Zr2LiAu (P4/mmm)

Zr2LiAu was derived from Zr2PdAu (P4/mmm) by replacing Pd by Li.

Our DFT code relaxed the cell in PBEsol, with our DFT code's soft PAW datasets, plane waves to 420 eV, Gaussian smearing of 0.1 eV. A copy was also relaxed with the machine-learned potential PET-MAD-S 1.6.

Computing times, on virtual CPUs of a shared AMD EPYC server
Method | k-points | One run
PBEsol (our DFT code) | 9×9×9 | 17 s on 1 CPU
r2SCAN (our DFT code) | 9×9×9 | 42 s on 1 CPU
MS-PBEl (VASP) | 9×9×9 | not given
HSE06 (our DFT code) | 7×7×7 | 38 s on 2 CPUs
PET-MAD-S 1.6 | n/a | under 1 s on 1 CPU
One run is the wall time to compute the 4-atom cell from scratch, at fixed geometry with those k-points, plus any analysis of its bands, orbitals and charges, which differs between methods.

A machine-learned potential finds that this structure, once disturbed, distorts and gains at least 8 meV per atom. PBEsol: This metal's shear constants change too much with the k-mesh or smearing to give. The plasma energy is the unscreened one, from the bands' slopes on the Fermi surface, which was sampled on a fine grid of its own, and not on the k-mesh. It is not the plasmon's energy, which is shifted by transitions between bands. Among metals that have been measured, Drude fits to optical data mostly come within 10% of such values for simple and noble metals. They are up to about 40% lower for transition metals and their compounds, and lower still for strongly correlated ones. The mean over directions is a root mean square. Spin-orbit coupling can matter with Au: in tests on metals with 5d elements, it lowered the plasma energy by 5% typically and 17% at most. The product ρλ of resistivity and mean free path follows from the Fermi surface alone, which was sampled on a fine grid of its own, and not on the k-mesh. It assumes one mean free path λ for all electrons, and gives neither ρ nor λ by itself. The smaller it is, the less resistivity a thin film's or wire's surfaces add. As a guide to real films it is rough: among metals that have been measured, fits to resistivity against thickness match it for some, and are larger for most, at times tenfold. The mean over directions is a harmonic one. Spin-orbit coupling can matter with Au: in tests on W and Pt, it raised ρλ by 10 to 25%.

The crystal is tetragonal (P4/mmm). Its primitive cell in fractional coordinates:
a, b, c = 4.175, 4.175, 4.211 Å; α, β, γ = 90°, 90°, 90°
Zr 0 0.5 0.5
Zr 0.5 0 0.5
Li 0 0 0
Au 0.5 0.5 0

Formation energy (eV/atom): PBEsol gives −0.218, PET-MAD-S 1.6 gives −0.246
Volume per atom (Å³): PBEsol gives 18.35, PET-MAD-S 1.6 gives 18.92
Drude plasma energy (mean over directions), in eV: PBEsol gives 5.66
Resistivity times mean free path, ρλ (mean over directions), in 10⁻¹⁶ Ω m²: PBEsol gives 7.63

It has no band gap in PBEsol, and the states at the Fermi level are mainly Zr d. It has none in HSE06 either.

At 0 K, PET-MAD-S 1.6 finds no imaginary vibration in a supercell of 32 atoms.